Relaxed structures: Ba2UCu2S5

In Ba2UCu2S5, every Cu atom was replaced by Li, Ag or Au. Each began in the structure of Ba2UCu2S5, and the atoms and the lattice relaxed within its symmetry.

Ba2ULi2S5 (C2/m), spin-polarized, relaxed in r2SCAN:
{"group": "C2/m", "cell": {"a": 13.721, "b": 4.187, "c": 9.741, "beta": 118.29}, "sites": [["Ba", "4i", 0.1712, 0, 0.7171], ["Li", "4i", 0.0714, 0.5, 0.3246], ["S", "2d", 0, 0.5, 0.5], ["S", "4i", 0.105, 0.5, 0.9346], ["S", "4i", 0.1543, 0, 0.2964], ["U", "2a", 0, 0, 0]]}

Ba2UAg2S5 (C2/m), spin-polarized, relaxed in r2SCAN:
{"group": "C2/m", "cell": {"a": 13.937, "b": 4.205, "c": 10.015, "beta": 118.88}, "sites": [["Ag", "4i", 0.0781, 0.5, 0.3203], ["Ba", "4i", 0.1667, 0, 0.7242], ["S", "2d", 0, 0.5, 0.5], ["S", "4i", 0.1081, 0.5, 0.942], ["S", "4i", 0.1656, 0, 0.2863], ["U", "2a", 0, 0, 0]]}
